Trigonal Au2ZnSb from first principles

This crystal was built from Au2GaSb (R3m) by replacing Ga by Zn.

The DFT code relaxed the cell in PBEsol, with the DFT code's soft PAW datasets, plane waves to 420 eV, Gaussian smearing of 0.1 eV. A copy was also relaxed with the hybrid HSE06.

Computing times, on virtual CPUs of a shared AMD EPYC server
Method | k-points | One run
PBEsol | 11×11×11 | 40 s on 1 CPU
r2SCAN | 11×11×11 | 80 s on 1 CPU
HSE06 | 9×9×9 | 50 s on 6 CPUs
HISS+SOC | 9×9×9 | 2.6 min on 16 CPUs
One run is the wall time to compute the 4-atom cell from scratch, at fixed geometry with those k-points, plus any analysis of its bands, orbitals and charges, which differs between methods.

The plasma energy is the unscreened one, from the bands' slopes on the Fermi surface, which was sampled on a fine grid of its own, and not on the k-mesh. It is not the plasmon's energy, which is shifted by transitions between bands. Among metals that have been measured, Drude fits to optical data mostly come within 10% of such values for simple and noble metals. They are up to about 40% lower for transition metals and their compounds, and lower still for strongly correlated ones. The mean over directions is a root mean square. Spin-orbit coupling can matter with Au: in tests on metals with 5d elements, it lowered the plasma energy by 5% typically and 17% at most. The product ρλ of resistivity and mean free path follows from the Fermi surface alone, which was sampled on a fine grid of its own, and not on the k-mesh. It assumes one mean free path λ for all electrons, and gives neither ρ nor λ by itself. The smaller it is, the less resistivity a thin film's or wire's surfaces add. As a guide to real films it is rough: among metals that have been measured, fits to resistivity against thickness match it for some, and are larger for most, at times tenfold. The mean over directions is a harmonic one, and can be far from the value in any one direction: here the values in the basal plane and along c differ by a factor of up to 1.6. Spin-orbit coupling can matter with Au: in tests on W and Pt, it raised ρλ by 10 to 25%. HSE06 tends to make a metal's bands too wide and its moments too large, so a GGA is often nearer to measurement.

The crystal is trigonal (R3m). Its primitive cell in JSON:
{"lattice_angstrom": [[-3.7673, 0.0, 0.0], [1.8837, -3.2626, 0.0], [1.8837, 1.0875, 6.5626]], "species": ["Zn", "Sb", "Au", "Au"], "fractional": [[0.1864, 0.5932, 0.7796], [0.8494, 0.4247, 0.2741], [0.9975, 0.9987, 0.9962], [0.7061, 0.8531, 0.5592]]}

Property | PBEsol | HSE06
Formation energy (eV/atom) | −0.053 | −0.042
Volume per atom (Å³) | 20.17 | 20.82
Drude plasma energy (mean over directions), in eV | 6.62 | n/a
Resistivity times mean free path, ρλ (mean over directions), in 10⁻¹⁶ Ω m² | 11.27 | n/a

It has no band gap in PBEsol. It has none in HSE06 or HISS+SOC either.

At 0 K, PBEsol finds an imaginary vibration in a supercell of 256 atoms, which may only come from too few k-points.